Relaxed structures: InAlPAs

The amount of Cd in InAlPAs was varied, by putting it in place of one Al atom in cells of 64, 32 and 16 atoms. In each cell the atoms and the lattice relaxed.

InAlPAs (P-4m2), relaxed in r2SCAN (our DFT code):
{"group": "P-4m2", "cell": {"a": 4.088, "c": 11.58}, "sites": [["Al", "2e", 0, 0, 0.2419], ["As", "2g", 0, 0.5, 0.64], ["In", "1b", 0.5, 0.5, 0], ["In", "1c", 0.5, 0.5, 0.5], ["P", "2g", 0, 0.5, 0.1319]]}

InAlPAs (P-4m2), relaxed in PBEsol (our DFT code):
{"group": "P-4m2", "cell": {"a": 4.081, "c": 11.523}, "sites": [["Al", "2e", 0, 0, 0.2415], ["As", "2g", 0, 0.5, 0.6399], ["In", "1b", 0.5, 0.5, 0], ["In", "1c", 0.5, 0.5, 0.5], ["P", "2g", 0, 0.5, 0.1315]]}

InAlPAs (P-4m2), relaxed in optB86b-vdW (VASP):
{"group": "P-4m2", "cell": {"a": 4.103, "c": 11.615}, "sites": [["Al", "2e", 0, 0, 0.2411], ["As", "2g", 0, 0.5, 0.6405], ["In", "1b", 0.5, 0.5, 0], ["In", "1c", 0.5, 0.5, 0.5], ["P", "2g", 0, 0.5, 0.1318]]}

InAlPAs (P-4m2), relaxed in SCAN (VASP):
{"group": "P-4m2", "cell": {"a": 4.079, "c": 11.541}, "sites": [["Al", "2e", 0, 0, 0.2417], ["As", "2g", 0, 0.5, 0.6399], ["In", "1b", 0.5, 0.5, 0], ["In", "1c", 0.5, 0.5, 0.5], ["P", "2g", 0, 0.5, 0.1318]]}

InAlPAs (P-4m2), relaxed in HSE06 (VASP):
{"group": "P-4m2", "cell": {"a": 4.084, "c": 11.565}, "sites": [["Al", "2e", 0, 0, 0.2417], ["As", "2g", 0, 0.5, 0.6398], ["In", "1b", 0.5, 0.5, 0], ["In", "1c", 0.5, 0.5, 0.5], ["P", "2g", 0, 0.5, 0.1316]]}

Cd substituting for Al in InAlPAs (P-4m2), 6.25% Cd, relaxed in r2SCAN (our DFT code):
{"group": "Fmm2", "cell": {"a": 16.345, "b": 16.36, "c": 23.306}, "sites": [["Al", "4a", 0, 0, 0.121], ["Al", "4a", 0, 0, 0.6203], ["Al", "4a", 0, 0, 0.8793], ["Al", "8b", 0.25, 0.25, 0.1208], ["Al", "8b", 0.25, 0.25, 0.3791], ["Al", "8c", 0, 0.2475, 0.8799], ["Al", "8c", 0, 0.2493, 0.1209], ["Al", "8d", 0.2487, 0, 0.8787], ["Al", "8d", 0.2492, 0, 0.6205], ["As", "8c", 0, 0.1248, 0.1806], ["As", "8c", 0, 0.1251, 0.6798], ["As", "8d", 0.1236, 0, 0.8197], ["As", "8d", 0.1317, 0, 0.3169], ["As", "16e", 0.1248, 0.2499, 0.32], ["As", "16e", 0.2487, 0.1253, 0.6791], ["Cd", "4a", 0, 0, 0.3808], ["In", "16e", 0.1247, 0.127, 0.5005], ["In", "16e", 0.1249, 0.1252, 0.75], ["In", "16e", 0.1253, 0.1248, 0], ["In", "16e", 0.1267, 0.125, 0.2494], ["P", "8c", 0, 0.1231, 0.9344], ["P", "8c", 0, 0.1337, 0.4372], ["P", "8d", 0.1246, 0, 0.5651], ["P", "8d", 0.1252, 0, 0.0661], ["P", "16e", 0.1254, 0.2486, 0.0667], ["P", "16e", 0.2498, 0.125, 0.4341]]}

Cd substituting for Al in InAlPAs (P-4m2), 6.25% Cd, relaxed in PBEsol (our DFT code):
{"group": "Fmm2", "cell": {"a": 16.305, "b": 16.318, "c": 23.212}, "sites": [["Al", "4a", 0, 0, 0.1208], ["Al", "4a", 0, 0, 0.6202], ["Al", "4a", 0, 0, 0.8795], ["Al", "8b", 0.25, 0.25, 0.1206], ["Al", "8b", 0.25, 0.25, 0.3793], ["Al", "8c", 0, 0.2478, 0.88], ["Al", "8c", 0, 0.2493, 0.1207], ["Al", "8d", 0.2489, 0, 0.8789], ["Al", "8d", 0.2491, 0, 0.6202], ["As", "8c", 0, 0.1248, 0.1807], ["As", "8c", 0, 0.1251, 0.6799], ["As", "8d", 0.1238, 0, 0.8197], ["As", "8d", 0.1308, 0, 0.3172], ["As", "16e", 0.1248, 0.2497, 0.3199], ["As", "16e", 0.2486, 0.1252, 0.6792], ["Cd", "4a", 0, 0, 0.381], ["In", "16e", 0.1247, 0.127, 0.5005], ["In", "16e", 0.1249, 0.1253, 0.7501], ["In", "16e", 0.1253, 0.1248, 0.9999], ["In", "16e", 0.1268, 0.1248, 0.2493], ["P", "8c", 0, 0.1233, 0.9346], ["P", "8c", 0, 0.1327, 0.4371], ["P", "8d", 0.1246, 0, 0.5648], ["P", "8d", 0.1252, 0, 0.0659], ["P", "16e", 0.1254, 0.2486, 0.0665], ["P", "16e", 0.2497, 0.125, 0.4343]]}

Cd substituting for Al in InAlPAs (P-4m2), 6.25% Cd, relaxed in HSE06 (VASP):
{"group": "Fmm2", "cell": {"a": 16.33, "b": 16.35, "c": 23.284}, "sites": [["Al", "4a", 0, 0, 0.121], ["Al", "4a", 0, 0, 0.6203], ["Al", "4a", 0, 0, 0.8795], ["Al", "8b", 0.25, 0.25, 0.1207], ["Al", "8b", 0.25, 0.25, 0.3792], ["Al", "8c", 0, 0.2475, 0.8801], ["Al", "8c", 0, 0.2493, 0.1208], ["Al", "8d", 0.2486, 0, 0.8789], ["Al", "8d", 0.2492, 0, 0.6204], ["As", "8c", 0, 0.1249, 0.1806], ["As", "8c", 0, 0.1251, 0.6798], ["As", "8d", 0.1236, 0, 0.8196], ["As", "8d", 0.1321, 0, 0.3165], ["As", "16e", 0.1248, 0.2499, 0.3199], ["As", "16e", 0.2486, 0.1253, 0.6792], ["Cd", "4a", 0, 0, 0.3805], ["In", "16e", 0.1247, 0.127, 0.5006], ["In", "16e", 0.1249, 0.1252, 0.7501], ["In", "16e", 0.1253, 0.1248, 0], ["In", "16e", 0.1268, 0.1251, 0.2493], ["P", "8c", 0, 0.123, 0.9346], ["P", "8c", 0, 0.1338, 0.4374], ["P", "8d", 0.1246, 0, 0.5649], ["P", "8d", 0.1252, 0, 0.066], ["P", "16e", 0.1254, 0.2486, 0.0666], ["P", "16e", 0.2498, 0.125, 0.4342]]}

Cd substituting for Al in InAlPAs (P-4m2), 12.5% Cd, relaxed in r2SCAN (our DFT code):
32
Lattice="0 8.1458 0 -8.2093 0 0 4.1047 4.0729 11.7213" pbc="T T T"
In -6.193 2.027 0.021
In -2.017 2.027 0.021
In -6.193 6.119 0.021
In -2.017 6.119 0.021
P -4.105 2.02 1.51
P -4.105 6.126 1.51
P 0 2.006 1.599
P 0 6.14 1.599
Al -4.105 4.073 2.759
Al 0 4.073 2.834
Al -4.105 8.146 2.82
Al 0 8.146 2.899
As -6.124 4.073 4.16
As -2.085 4.073 4.16
As -6.134 8.146 4.238
As -2.075 8.146 4.238
In -6.129 2.068 5.843
In -2.08 2.068 5.843
In -6.129 6.078 5.843
In -2.08 6.078 5.843
As 0 6.008 7.386
As 0 10.283 7.386
As -4.105 6.114 7.51
As -4.105 10.178 7.51
Al -4.105 4.073 8.885
Al 0 4.073 8.903
Al -4.105 8.146 8.931
Cd 0 8.146 8.933
P -2.059 4.073 10.173
P 2.059 4.073 10.173
P -2.158 8.146 10.264
P 2.158 8.146 10.264

Cd substituting for Al in InAlPAs (P-4m2), 12.5% Cd, relaxed in PBEsol (our DFT code):
32
Lattice="0 8.1206 0 -8.1879 0 0 4.0939 4.0603 11.673" pbc="T T T"
In -6.177 2.021 0.02
In -2.011 2.021 0.02
In -6.177 6.099 0.02
In -2.011 6.099 0.02
P -4.094 2.013 1.496
P -4.094 6.108 1.496
P 0 2 1.586
P 0 6.121 1.586
Al -4.094 4.06 2.739
Al 0 4.06 2.818
Al -4.094 8.121 2.804
Al 0 8.121 2.887
As -6.107 4.06 4.144
As -2.08 4.06 4.144
As -6.116 8.121 4.224
As -2.071 8.121 4.224
In -6.115 2.064 5.821
In -2.073 2.064 5.821
In -6.115 6.057 5.821
In -2.073 6.057 5.821
As 0 6.004 7.363
As 0 10.237 7.363
As -4.094 6.096 7.477
As -4.094 10.145 7.477
Al -4.094 4.06 8.853
Al 0 4.06 8.869
Al -4.094 8.121 8.9
Cd 0 8.121 8.9
P -2.054 4.06 10.135
P 2.054 4.06 10.135
P -2.139 8.121 10.218
P 2.139 8.121 10.218

Cd substituting for Al in InAlPAs (P-4m2), 12.5% Cd, relaxed in HSE06 (VASP):
32
Lattice="0 8.1333 0 -8.2223 0 0 4.1111 4.0666 11.7013" pbc="T T T"
In -6.201 2.027 0.025
In -2.021 2.027 0.025
In -6.201 6.107 0.025
In -2.021 6.107 0.025
P -4.111 2.017 1.504
P -4.111 6.117 1.504
P 0 2.005 1.59
P 0 6.128 1.59
Al -4.111 4.067 2.752
Al 0 4.067 2.828
Al -4.111 8.133 2.816
Al 0 8.133 2.89
As -6.134 4.067 4.151
As -2.089 4.067 4.151
As -6.145 8.133 4.229
As -2.077 8.133 4.229
In -6.131 2.066 5.833
In -2.091 2.066 5.833
In -6.131 6.067 5.833
In -2.091 6.067 5.833
As 0 5.975 7.355
As 0 10.291 7.355
As -4.111 6.107 7.495
As -4.111 10.16 7.495
Al -4.111 4.067 8.872
Al 0 4.067 8.915
Al -4.111 8.133 8.929
Cd 0 8.133 8.918
P -2.066 4.067 10.164
P 2.066 4.067 10.164
P -2.161 8.133 10.246
P 2.161 8.133 10.246

Cd substituting for Al in InAlPAs (P-4m2), 25% Cd, relaxed in r2SCAN (our DFT code):
16
Lattice="-4.1336 4.0707 0 -4.1336 -4.0707 0 4.1336 0 11.7989" pbc="T T T"
In -2.067 -2.035 0.039
In -2.067 2.035 0.039
P -4.134 -2.01 1.568
P -4.134 2.01 1.568
Al 0 0 2.807
Al -4.134 0 2.869
As -6.226 0 4.204
As -2.041 0 4.204
In -2.067 -2.035 5.862
In -2.067 2.035 5.862
As 0 -2.148 7.446
As 0 2.148 7.446
Al -4.134 0 9.016
Cd 0 0 8.998
P -2.167 0 10.332
P 2.167 0 10.332

Cd substituting for Al in InAlPAs (P-4m2), 25% Cd, relaxed in PBEsol (our DFT code):
16
Lattice="-4.1184 4.0533 0 -4.1184 -4.0533 0 4.1184 0 11.7577" pbc="T T T"
In -2.059 -2.027 0.037
In -2.059 2.027 0.037
P -4.118 -2.001 1.553
P -4.118 2.001 1.553
Al 0 0 2.79
Al -4.118 0 2.858
As -6.204 0 4.193
As -2.033 0 4.193
In -2.059 -2.027 5.846
In -2.059 2.027 5.846
As 0 -2.127 7.427
As 0 2.127 7.427
Al -4.118 0 8.99
Cd 0 0 8.969
P -2.145 0 10.292
P 2.145 0 10.292

Cd substituting for Al in InAlPAs (P-4m2), 25% Cd, relaxed in optB86b-vdW (VASP):
16
Lattice="-4.1487 4.0797 0 -4.1487 -4.0797 0 4.1487 0 11.8489" pbc="T T T"
In -2.074 -2.04 0.04
In -2.074 2.04 0.04
P -4.149 -2.013 1.57
P -4.149 2.013 1.57
Al 0 0 2.806
Al -4.149 0 2.877
As -6.251 0 4.216
As -2.046 0 4.216
In -2.074 -2.04 5.889
In -2.074 2.04 5.889
As 0 -2.151 7.486
As 0 2.151 7.486
Cd 0 0 9.041
Al -4.149 0 9.068
P -2.171 0 10.375
P 2.171 0 10.375

Cd substituting for Al in InAlPAs (P-4m2), 25% Cd, relaxed in SCAN (VASP):
16
Lattice="-4.1224 4.0552 0 -4.1224 -4.0552 0 4.1224 0 11.7748" pbc="T T T"
In -2.061 -2.028 0.034
In -2.061 2.028 0.034
P -4.122 -2.002 1.559
P -4.122 2.002 1.559
Al 0 0 2.799
Al -4.122 0 2.864
As -6.21 0 4.201
As -2.034 0 4.201
In -2.061 -2.028 5.859
In -2.061 2.028 5.859
As 0 -2.141 7.432
As 0 2.141 7.432
Al -4.122 0 9.003
Cd 0 0 8.971
P -2.159 0 10.307
P 2.159 0 10.307

Cd substituting for Al in InAlPAs (P-4m2), 25% Cd, relaxed in HSE06 (our DFT code):
16
Lattice="-4.1565 4.0448 0 -4.1565 -4.0448 0 4.1565 0 11.8169" pbc="T T T"
In -2.078 -2.022 0.054
In -2.078 2.022 0.054
P -4.157 -1.997 1.561
P -4.157 1.997 1.561
Al 0 0 2.81
Al -4.157 0 2.876
As -6.263 0 4.201
As -2.05 0 4.201
In -2.078 -2.022 5.868
In -2.078 2.022 5.868
As 0 -2.171 7.428
As 0 2.171 7.428
Cd 0 0 9.017
Al -4.157 0 9.088
P -2.17 0 10.352
P 2.17 0 10.352
